Relaxed structures: YC2

In YC2, one Y atom in 8 was replaced by Ca, Sc or Zr. All runs used one cell of 24 atoms, in which the atoms and the lattice relaxed.

Ca substituting for Y in YC2 (I4/mmm), 1 in 8, relaxed in r2SCAN (VASP):
{"group": "I4/mmm", "cell": {"a": 7.384, "c": 12.401}, "sites": [["C", "4e", 0, 0, 0.2003], ["C", "4e", 0, 0, 0.3043], ["C", "8g", 0, 0.5, 0.1977], ["C", "16m", 0.2464, 0.2464, 0.4481], ["Ca", "2a", 0, 0, 0], ["Y", "2b", 0, 0, 0.5], ["Y", "4c", 0, 0.5, 0], ["Y", "8f", 0.25, 0.25, 0.25]]}

Ca substituting for Y in YC2 (I4/mmm), 1 in 8, relaxed in PBEsol (VASP):
{"group": "I4/mmm", "cell": {"a": 7.277, "c": 12.33}, "sites": [["C", "4e", 0, 0, 0.1993], ["C", "4e", 0, 0, 0.3045], ["C", "8g", 0, 0.5, 0.1972], ["C", "16m", 0.2465, 0.2465, 0.4475], ["Ca", "2a", 0, 0, 0], ["Y", "2b", 0, 0, 0.5], ["Y", "4c", 0, 0.5, 0], ["Y", "8f", 0.25, 0.25, 0.25]]}

Sc substituting for Y in YC2 (I4/mmm), 1 in 8, relaxed in r2SCAN (VASP):
{"group": "I4/mmm", "cell": {"a": 7.306, "c": 12.278}, "sites": [["C", "4e", 0, 0, 0.1892], ["C", "4e", 0, 0, 0.2953], ["C", "8g", 0, 0.5, 0.1973], ["C", "16m", 0.2462, 0.2462, 0.0526], ["Sc", "2a", 0, 0, 0], ["Y", "2b", 0, 0, 0.5], ["Y", "4c", 0, 0.5, 0], ["Y", "8f", 0.25, 0.25, 0.25]]}

Sc substituting for Y in YC2 (I4/mmm), 1 in 8, relaxed in PBEsol (VASP):
{"group": "I4/mmm", "cell": {"a": 7.199, "c": 12.213}, "sites": [["C", "4e", 0, 0, 0.1884], ["C", "4e", 0, 0, 0.2957], ["C", "8g", 0, 0.5, 0.1967], ["C", "16m", 0.2455, 0.2455, 0.0532], ["Sc", "2a", 0, 0, 0], ["Y", "2b", 0, 0, 0.5], ["Y", "4c", 0, 0.5, 0], ["Y", "8f", 0.25, 0.25, 0.25]]}

Zr substituting for Y in YC2 (I4/mmm), 1 in 8, relaxed in r2SCAN (VASP):
{"group": "I4/mmm", "cell": {"a": 7.285, "c": 12.285}, "sites": [["C", "4e", 0, 0, 0.1892], ["C", "4e", 0, 0, 0.2951], ["C", "8g", 0, 0.5, 0.1973], ["C", "16m", 0.2437, 0.2437, 0.0529], ["Y", "2b", 0, 0, 0.5], ["Y", "4c", 0, 0.5, 0], ["Y", "8f", 0.25, 0.25, 0.25], ["Zr", "2a", 0, 0, 0]]}

Zr substituting for Y in YC2 (I4/mmm), 1 in 8, relaxed in PBEsol (VASP):
{"group": "I4/mmm", "cell": {"a": 7.18, "c": 12.222}, "sites": [["C", "4e", 0, 0, 0.1888], ["C", "4e", 0, 0, 0.2959], ["C", "8g", 0, 0.5, 0.1968], ["C", "16m", 0.2432, 0.2432, 0.0535], ["Y", "2b", 0, 0, 0.5], ["Y", "4c", 0, 0.5, 0], ["Y", "8f", 0.25, 0.25, 0.25], ["Zr", "2a", 0, 0, 0]]}
